Relaxed structures: HfWO5

In HfWO5, a fraction x of the W atoms was replaced by Mo. Every composition used one cell of 14 atoms with 2 of these sites, and the atoms and the lattice relaxed.

HfWO5 (Pm), relaxed in LDA (VASP):
{"group": "Pm", "cell": {"a": 6.335, "b": 3.753, "c": 7.324, "beta": 91.79}, "sites": [["Hf", "1a", 0.0055, 0, 0.2596], ["Hf", "1a", 0.5406, 0, 0.0186], ["O", "1a", 0.1608, 0, 0.5258], ["O", "1a", 0.2572, 0, 0.8631], ["O", "1a", 0.3158, 0, 0.2155], ["O", "1a", 0.6724, 0, 0.2882], ["O", "1a", 0.6825, 0, 0.6447], ["O", "1a", 0.8815, 0, 0.9878], ["O", "1b", 0.4436, 0.5, 0.484], ["O", "1b", 0.5562, 0.5, 0.9477], ["O", "1b", 0.9609, 0.5, 0.3134], ["O", "1b", 0.9708, 0.5, 0.7292], ["W", "1a", 0.0054, 0, 0.7553], ["W", "1a", 0.4725, 0, 0.467]]}

HfWO5 (Pm), relaxed in SCAN (VASP):
{"group": "Pm", "cell": {"a": 6.389, "b": 3.749, "c": 7.392, "beta": 91.21}, "sites": [["Hf", "1a", 0.0091, 0, 0.2604], ["Hf", "1a", 0.5415, 0, 0.0217], ["O", "1a", 0.1591, 0, 0.5271], ["O", "1a", 0.2592, 0, 0.8609], ["O", "1a", 0.3141, 0, 0.2127], ["O", "1a", 0.6711, 0, 0.2885], ["O", "1a", 0.6733, 0, 0.6434], ["O", "1a", 0.8843, 0, 0.9874], ["O", "1b", 0.4402, 0.5, 0.4795], ["O", "1b", 0.5552, 0.5, 0.9509], ["O", "1b", 0.9597, 0.5, 0.3105], ["O", "1b", 0.9707, 0.5, 0.7315], ["W", "1a", 0.0128, 0, 0.7585], ["W", "1a", 0.4755, 0, 0.467]]}

Hf2MoWO10 (Pm), relaxed in PBEsol (Quantum ESPRESSO):
{"group": "Pm", "cell": {"a": 6.425, "b": 3.761, "c": 7.402, "beta": 91.15}, "sites": [["Hf", "1a", 0.0084, 0, 0.2647], ["Hf", "1a", 0.5446, 0, 0.02], ["Mo", "1a", 0.0146, 0, 0.7609], ["O", "1a", 0.164, 0, 0.5288], ["O", "1a", 0.2568, 0, 0.8621], ["O", "1a", 0.3131, 0, 0.2094], ["O", "1a", 0.6665, 0, 0.6449], ["O", "1a", 0.672, 0, 0.2857], ["O", "1a", 0.8858, 0, 0.9879], ["O", "1b", 0.4406, 0.5, 0.4734], ["O", "1b", 0.5537, 0.5, 0.9456], ["O", "1b", 0.9595, 0.5, 0.3188], ["O", "1b", 0.9728, 0.5, 0.7328], ["W", "1a", 0.4734, 0, 0.4649]]}

Hf2MoWO10 (Pm), relaxed in LDA (VASP):
{"group": "Pm", "cell": {"a": 6.344, "b": 3.74, "c": 7.306, "beta": 91.53}, "sites": [["Hf", "1a", 0.0069, 0, 0.2642], ["Hf", "1a", 0.5439, 0, 0.0172], ["Mo", "1a", 0.0106, 0, 0.7593], ["O", "1a", 0.1638, 0, 0.5274], ["O", "1a", 0.2558, 0, 0.8623], ["O", "1a", 0.3137, 0, 0.2097], ["O", "1a", 0.6724, 0, 0.2852], ["O", "1a", 0.6738, 0, 0.6474], ["O", "1a", 0.8844, 0, 0.9888], ["O", "1b", 0.4418, 0.5, 0.4779], ["O", "1b", 0.5539, 0.5, 0.9427], ["O", "1b", 0.9595, 0.5, 0.3202], ["O", "1b", 0.9722, 0.5, 0.7316], ["W", "1a", 0.4732, 0, 0.4661]]}

Hf2MoWO10 (Pm), relaxed in SCAN (VASP):
{"group": "Pm", "cell": {"a": 6.417, "b": 3.74, "c": 7.407, "beta": 90.65}, "sites": [["Hf", "1a", 0.0101, 0, 0.2656], ["Hf", "1a", 0.5449, 0, 0.0222], ["Mo", "1a", 0.02, 0, 0.7638], ["O", "1a", 0.1627, 0, 0.5277], ["O", "1a", 0.2615, 0, 0.8594], ["O", "1a", 0.3103, 0, 0.2052], ["O", "1a", 0.6582, 0, 0.6458], ["O", "1a", 0.6703, 0, 0.2855], ["O", "1a", 0.8886, 0, 0.9894], ["O", "1b", 0.4378, 0.5, 0.4702], ["O", "1b", 0.5566, 0.5, 0.9491], ["O", "1b", 0.9582, 0.5, 0.3176], ["O", "1b", 0.9724, 0.5, 0.7334], ["W", "1a", 0.4741, 0, 0.4653]]}

HfMoO5 (Pm), relaxed in r2SCAN (VASP):
{"group": "Pm", "cell": {"a": 6.474, "b": 3.738, "c": 7.452, "beta": 90.17}, "sites": [["Hf", "1a", 0.0113, 0, 0.7345], ["Hf", "1a", 0.5476, 0, 0.9759], ["Mo", "1a", 0.0285, 0, 0.2346], ["Mo", "1a", 0.4742, 0, 0.5344], ["O", "1a", 0.1558, 0, 0.4726], ["O", "1a", 0.2684, 0, 0.1428], ["O", "1a", 0.3093, 0, 0.7974], ["O", "1a", 0.6501, 0, 0.3576], ["O", "1a", 0.6689, 0, 0.7131], ["O", "1a", 0.8914, 0, 0.0099], ["O", "1b", 0.4316, 0.5, 0.5299], ["O", "1b", 0.5607, 0.5, 0.0514], ["O", "1b", 0.9536, 0.5, 0.6827], ["O", "1b", 0.9745, 0.5, 0.2631]]}

HfMoO5 (Pm), relaxed in PBEsol (Quantum ESPRESSO):
{"group": "Pm", "cell": {"a": 6.461, "b": 3.734, "c": 7.428, "beta": 90.18}, "sites": [["Hf", "1a", 0.0103, 0, 0.2655], ["Hf", "1a", 0.5479, 0, 0.0227], ["Mo", "1a", 0.0254, 0, 0.7637], ["Mo", "1a", 0.4736, 0, 0.4648], ["O", "1a", 0.1591, 0, 0.5288], ["O", "1a", 0.265, 0, 0.86], ["O", "1a", 0.3107, 0, 0.2046], ["O", "1a", 0.6536, 0, 0.6416], ["O", "1a", 0.67, 0, 0.2866], ["O", "1a", 0.8902, 0, 0.9899], ["O", "1b", 0.4337, 0.5, 0.4698], ["O", "1b", 0.5595, 0.5, 0.9438], ["O", "1b", 0.9538, 0.5, 0.3226], ["O", "1b", 0.973, 0.5, 0.7358]]}

HfMoO5 (Pm), relaxed in LDA (VASP):
{"group": "Pm", "cell": {"a": 6.354, "b": 3.714, "c": 7.313, "beta": 91.01}, "sites": [["Hf", "1a", 0.0087, 0, 0.2648], ["Hf", "1a", 0.5458, 0, 0.0193], ["Mo", "1a", 0.0168, 0, 0.7601], ["Mo", "1a", 0.4756, 0, 0.4671], ["O", "1a", 0.1617, 0, 0.5276], ["O", "1a", 0.2602, 0, 0.8611], ["O", "1a", 0.3123, 0, 0.2068], ["O", "1a", 0.6676, 0, 0.6445], ["O", "1a", 0.6709, 0, 0.287], ["O", "1a", 0.8867, 0, 0.9901], ["O", "1b", 0.4386, 0.5, 0.476], ["O", "1b", 0.557, 0.5, 0.9404], ["O", "1b", 0.9544, 0.5, 0.3231], ["O", "1b", 0.9696, 0.5, 0.7322]]}

HfMoO5 (Pm), relaxed in SCAN (VASP):
{"group": "Pm", "cell": {"a": 6.442, "b": 3.725, "c": 7.424, "beta": 90.01}, "sites": [["Hf", "1a", 0.0116, 0, 0.2659], ["Hf", "1a", 0.5465, 0, 0.0238], ["Mo", "1a", 0.0263, 0, 0.7651], ["Mo", "1a", 0.4753, 0, 0.4662], ["O", "1a", 0.1579, 0, 0.5273], ["O", "1a", 0.2668, 0, 0.8572], ["O", "1a", 0.3087, 0, 0.2018], ["O", "1a", 0.6526, 0, 0.6432], ["O", "1a", 0.6688, 0, 0.2863], ["O", "1a", 0.8911, 0, 0.9905], ["O", "1b", 0.4335, 0.5, 0.4703], ["O", "1b", 0.5602, 0.5, 0.9479], ["O", "1b", 0.954, 0.5, 0.3188], ["O", "1b", 0.9728, 0.5, 0.7357]]}
